Relaxed structures: ZnSe

The outermost plane of Se on both faces of a (110) film of ZnSe was replaced by S or Te. The film has 12 atoms in its cell. They relaxed, at the in-plane lattice that an earlier step gave it.

A (110) film of ZnSe, about 12 Å thick, relaxed in PBE (GPAW):
12
Lattice="5.7269 0 0 0 4.0495 0 0 0 23.1462" pbc="T T F"
Se 1.41 0 6.333
Zn 2.542 2.025 6.998
Zn 0.103 0 8.415
Se 4.387 2.025 8.57
Se 1.5 0 10.515
Zn 2.944 2.025 10.612
Zn 0.081 0 12.534
Se 4.364 2.025 12.631
Se 1.524 0 14.576
Zn 2.966 2.025 14.731
Zn 5.405 0 16.148
Se 4.273 2.025 16.813

A (110) film of ZnSe, about 12 Å thick, with S for the outermost Se, relaxed in PBE (GPAW):
12
Lattice="5.7269 0 0 0 4.0495 0 0 0 23.4802" pbc="T T F"
S 1.463 0 6.691
Zn 2.469 2.025 7.204
Zn 0.102 0 8.587
Se 4.386 2.025 8.709
Se 1.507 0 10.69
Zn 2.958 2.025 10.769
Zn 0.094 0 12.711
Se 4.371 2.025 12.79
Se 1.523 0 14.771
Zn 2.966 2.025 14.893
Zn 5.332 0 16.277
S 4.327 2.025 16.789

A (110) film of ZnSe, about 12 Å thick, with Te for the outermost Se, relaxed in PBE (GPAW):
12
Lattice="5.7269 0 0 0 4.0495 0 0 0 23.4802" pbc="T T F"
Te 1.353 0 6.242
Zn 2.653 2.025 7.109
Zn 0.098 0 8.565
Se 4.385 2.025 8.777
Se 1.482 0 10.671
Zn 2.915 2.025 10.796
Zn 0.052 0 12.684
Se 4.345 2.025 12.809
Se 1.522 0 14.703
Zn 2.961 2.025 14.916
Zn 5.517 0 16.372
Te 4.216 2.025 17.239
